Relaxed structures: Pb3SeTe2

In Pb3SeTe2 at 1 GPa, every Pb atom was replaced by Cd or Sn. Each began in the structure of Pb3SeTe2, and the atoms and the lattice relaxed at 1 GPa within its symmetry.

Cd3SeTe2 (P-3m1), at 1 GPa, relaxed in PBE (GPAW):
{"group": "P-3m1", "cell": {"a": 4.182, "c": 10.411}, "sites": [["Cd", "1a", 0, 0, 0], ["Cd", "2d", "1/3", "2/3", 0.3478], ["Se", "1b", 0, 0, 0.5], ["Te", "2d", "1/3", "2/3", 0.8273]]}

Sn3SeTe2 (P-3m1), at 1 GPa, relaxed in PBE (GPAW):
{"group": "P-3m1", "cell": {"a": 4.41, "c": 10.775}, "sites": [["Se", "1b", 0, 0, 0.5], ["Sn", "1a", 0, 0, 0], ["Sn", "2d", "1/3", "2/3", 0.3481], ["Te", "2d", "1/3", "2/3", 0.8262]]}
